Trigonal Pt3CuAl6 from first principles

The starting structure is that of Pt2Al3 (P-3m1), with 1/4 of the Pt replaced by Cu in one ordered arrangement.

How was it computed?
Structure relaxed by r2SCAN in our DFT code. Relaxed separately: PBEsol (our DFT code) and the machine-learned potential PET-OMAD-S.

Computing times, on virtual CPUs of a shared AMD EPYC server
Method | k-points | One run
r2SCAN (our DFT code) | 9×9×3 | 53 s on 1 CPU
r2SCAN (VASP) | 9×9×3 | not given
PBEsol (our DFT code) | 9×9×3 | 31 s on 1 CPU
r2SCAN+SOC (our DFT code) | 9×9×3 | 1.7 min on 1 CPU
mBEEF (VASP) | 9×9×3 | not given
HSE06 (our DFT code) | 9×9×3 | 64 s on 6 CPUs
HSE03 (our DFT code) | 9×9×3 | 58 s on 6 CPUs
PET-OMAD-S | n/a | under 1 s on 1 CPU
One run is the wall time to compute the 10-atom cell from scratch, at fixed geometry with those k-points, plus any analysis of its bands, orbitals and charges, which differs between methods.

The density of states is a broadened average over interpolated bands, and can be 20% or more from the value at the Fermi level itself.

Where are the atoms?
The crystal is trigonal (P3m1). Its primitive cell in POSCAR format:
Pt3CuAl6
1.0
2.1025 -3.6417 0
-4.2051 0 0
0 0 -10.2458
Al Cu Pt
6 1 3
Direct
0.3333 0.6667 0.0008
0.6667 0.3333 0.6756
0 0 0.8215
0.3333 0.6667 0.491
0.6667 0.3333 0.1789
0 0 0.3263
0 0 0.5794
0.6667 0.3333 0.9154
0.6667 0.3333 0.427
0 0 0.084

What is known of its stability?
At 0 K, PBEsol finds no imaginary vibration at the zone centre.

What does the calculation predict?
Property | Method and value
Formation energy (eV/atom) | r2SCAN gives −0.879, PBEsol gives −0.803, PET-OMAD-S gives −0.789
Volume per atom (Å³) | r2SCAN gives 15.69, PBEsol gives 15.62, PET-OMAD-S gives 15.60
Bulk modulus (GPa) | PBEsol gives 150, PET-OMAD-S gives 136
Density of states at E_F (states/eV per atom) | r2SCAN gives 0.18, PBEsol gives 0.19
Shear modulus (GPa) | PBEsol gives 80, PET-OMAD-S gives 70
Debye temperature from elasticity (K) | PBEsol gives 405, PET-OMAD-S gives 378

It has no band gap in r2SCAN. It has none in HSE06 or HSE03 either. The force field EAM has no result, as it relaxes the crystal to another structure.